Cs4RbCuO2Te (P4/mmm)

This crystal was derived from Cs4RbCuO2Se (P4/mmm) by replacing Se by Te.

The geometry is from r2SCAN (our DFT code, 500 eV cutoff) under symmetry constraints. Single-point runs followed with the hybrid HSE06 (our DFT code) and the hybrid DD-r2SCANH+SOC (our DFT code). Values from PBEsol (our DFT code) follow a separate relaxation.

Computing times, on virtual CPUs of a shared AMD EPYC server
Method | k-points | One run
r2SCAN (our DFT code) | 5×5×3 | 38 s on 1 CPU
PBEsol (our DFT code) | 5×5×3 | 24 s on 1 CPU
r2SCAN+D4 (our DFT code) | 5×5×3 | 50 s on 2 CPUs
mBEEF (VASP) | 5×5×3 | not given
HSE06 (our DFT code) | 3×3×2 | 48 s on 1 CPU
DD-r2SCANH+SOC (our DFT code) | 3×3×2 | 3.8 min on 4 CPUs
One run is the wall time to compute the 9-atom cell from scratch, at fixed geometry with those k-points, plus any analysis of its bands, orbitals and charges, which differs between methods. One run of DD-r2SCANH+SOC (our DFT code) leaves out the run for its permittivity. Semilocal runs correct the energies, forces and stresses of HSE06 (our DFT code) for a coarse k-mesh, and a single run's time leaves them out.

DD-r2SCANH is a dielectric-dependent global hybrid on r2SCAN, whose share of exact exchange is 1/ε∞. By the cell's electronic permittivity in r2SCAN, 1/ε∞ is 29.2%. The HSE06 k-mesh is coarse, which can put its gap about 0.05 eV off.

Property | Method and value
Band gap (eV) | r2SCAN gives 0.96, HSE06 gives 1.95, PBEsol gives 0.74, DD-r2SCANH+SOC gives 3.12
Formation energy (eV/atom) | r2SCAN gives −1.190, PBEsol gives −1.061
Volume per atom (Å³) | r2SCAN gives 36.77, PBEsol gives 35.34
Bulk modulus (GPa) | PBEsol gives 20
Harmonic-mean electron mass (m_e) | r2SCAN gives 0.519, HSE06 gives 0.468, PBEsol gives 0.435
Shear modulus (GPa) | PBEsol gives 7

In r2SCAN the gap is nearly direct; the valence edge is mainly O p and Cu d.

At 0 K, r2SCAN finds no imaginary vibration at the zone centre, though the machine-learned potential MACE-MPA-0 finds a vibration that is very soft or unstable.

The crystal is tetragonal (P4/mmm). Its primitive cell in JSON:
{"lattice_angstrom": [[5.9822, 0.0, 0.0], [0.0, 5.9822, 0.0], [0.0, 0.0, 9.247]], "species": ["O", "O", "Cu", "Te", "Rb", "Cs", "Cs", "Cs", "Cs"], "fractional": [[0.0, 0.0, 0.3064], [0.0, 0.0, 0.6936], [0.0, 0.0, 0.5], [0.5, 0.5, 0.0], [0.0, 0.0, 0.0], [0.0, 0.5, 0.2734], [0.0, 0.5, 0.7266], [0.5, 0.0, 0.2734], [0.5, 0.0, 0.7266]]}

Cs has 2 O at 3.01 and 2 Te at 3.92 Å.